Relaxed structures: SnGe4Te5

One point defect at a time was put into SnGe4Te5: Sn-on-Ge antisite (site 2 of 4); Ge-on-Te antisite (site 4 of 5). The perfect cell has 30 atoms. Its lattice was held, and the atoms relaxed.

A neutral Sn-on-Ge antisite (site 2 of 4) in SnGe4Te5 (Cm), 30-atom cell, relaxed in PBEsol (GPAW):
30
Lattice="-3.7103 -6.309 -0.0003 3.7103 -6.309 0.0003 -2.2513 0 17.2783" pbc="T T T"
Ge -0.024 -8.383 0.085
Ge 3.692 -6.309 0.097
Ge -0.024 -4.235 0.085
Te 1.026 -10.47 1.7
Te 1.144 -6.309 1.677
Te 1.026 -2.149 1.7
Ge -1.185 -10.522 3.5
Sn -1.229 -6.309 3.483
Ge -1.185 -2.096 3.5
Te -0.086 -8.496 5.187
Te -3.897 -6.309 5.161
Te -0.086 -4.122 5.187
Ge -2.353 -8.415 6.897
Ge 1.303 -6.309 6.911
Ge -2.353 -4.203 6.897
Te -1.319 -10.519 8.509
Te -1.307 -6.309 8.524
Te -1.319 -2.099 8.509
Ge 0.126 -8.41 10.225
Ge -3.586 -6.309 10.233
Ge 0.126 -4.208 10.225
Te -2.516 -8.411 11.84
Te 1.199 -6.309 11.836
Te -2.516 -4.207 11.84
Sn -1.124 -10.512 13.797
Sn -1.117 -6.309 13.806
Sn -1.124 -2.106 13.797
Te -3.705 -6.309 15.642
Te 0.01 -8.418 15.658
Te 0.01 -4.2 15.658

A neutral Ge-on-Te antisite (site 4 of 5) in SnGe4Te5 (Cm), 30-atom cell, relaxed in PBEsol (GPAW):
30
Lattice="-3.7103 -6.309 -0.0003 3.7103 -6.309 0.0003 -2.2513 0 17.2783" pbc="T T T"
Ge -0.037 -8.413 0.102
Ge -0.037 -4.205 0.102
Te -2.665 -8.401 1.685
Te 1.046 -6.309 1.709
Te -2.665 -4.218 1.685
Ge -1.212 -10.52 3.512
Ge -1.23 -6.309 3.521
Ge -1.212 -2.098 3.512
Te -0.151 -8.416 5.103
Te -3.857 -6.309 5.1
Te -0.151 -4.202 5.103
Ge -2.383 -8.402 6.963
Ge 1.28 -6.309 6.965
Ge -2.383 -4.216 6.963
Te -1.321 -10.526 8.503
Te -1.31 -6.309 8.521
Te -1.321 -2.092 8.503
Ge 0.245 -8.223 10.439
Ge -3.775 -6.309 10.412
Ge 0.245 -4.395 10.439
Te -2.474 -8.42 11.818
Te -2.474 -4.198 11.818
Ge 1.307 -6.309 11.862
Sn -1.19 -10.648 13.69
Sn -0.917 -6.309 13.687
Sn -1.19 -1.97 13.69
Te 0.008 -8.441 15.592
Te -3.656 -6.309 15.584
Te 0.008 -4.177 15.592
Ge 1.408 -6.309 17.272
